Ag2SnSe3 (Fdd2)

The starting structure is a calculated one from the Alexandria database (agm005664196).

How was it computed?
We optimised the atoms and lattice with plane-wave PBEsol in our DFT code, keeping the symmetry. We then ran the hybrid HSE06 (VASP) and the hybrid N12-SX (VASP) on the result. For comparison we relaxed it with the machine-learned potential MACE-MPA-0.

Computing times, on virtual CPUs of a shared AMD EPYC server
Method | k-points | One run
PBEsol (our DFT code) | 3×3×3 | 1.7 min on 2 CPUs
r2SCAN (VASP) | 3×3×3 | not given
MS0 (VASP) | 3×3×3 | not given
N12-SX (VASP) | 2×2×2 | not given
HSE06 (VASP) | 2×2×2 | not given
MACE-MPA-0 | n/a | under 1 s on 1 CPU
One run is the wall time to compute the 24-atom cell from scratch, at fixed geometry with those k-points, plus any analysis of its bands, orbitals and charges, which differs between methods.

N12-SX is a screened hybrid of the Minnesota family, on a nonseparable gradient form that was fitted to molecules and solids.

What does the calculation predict?
Property | Method and value
Band gap (eV) | HSE06 gives 0.31, N12-SX gives 0.22
Formation energy (eV/atom) | PBEsol gives −0.190, MACE-MPA-0 gives −0.256
Volume per atom (Å³) | PBEsol gives 26.81, MACE-MPA-0 gives 28.59
Bulk modulus (GPa) | MACE-MPA-0 gives 38

What is known of its stability?
At 0 K, MACE-MPA-0 finds no imaginary vibration at the zone centre.

Where are the atoms?
data_Ag2SnSe3
_symmetry_space_group_name_H-M 'Fdd2'
_symmetry_Int_Tables_number 43
_cell_length_a 8.49
_cell_length_b 25.667
_cell_length_c 11.809
_cell_angle_alpha 90
_cell_angle_beta 90
_cell_angle_gamma 90
loop_
_atom_site_label
_atom_site_fract_x
_atom_site_fract_y
_atom_site_fract_z
Se1 0.2474 0.168 0.389
Se2 0.0061 0.412 0.1239
Se3 0.2411 0.005 0.3855
Ag1 0 0 0.0004
Ag2 0 0 0.5226
Ag3 0.0216 0.3251 0.0089
Sn1 0.0124 0.1657 0.0087

Ag has 4 Se at 2.56 to 2.69 Å; Sn has 4 Se at 2.53 to 2.66 Å.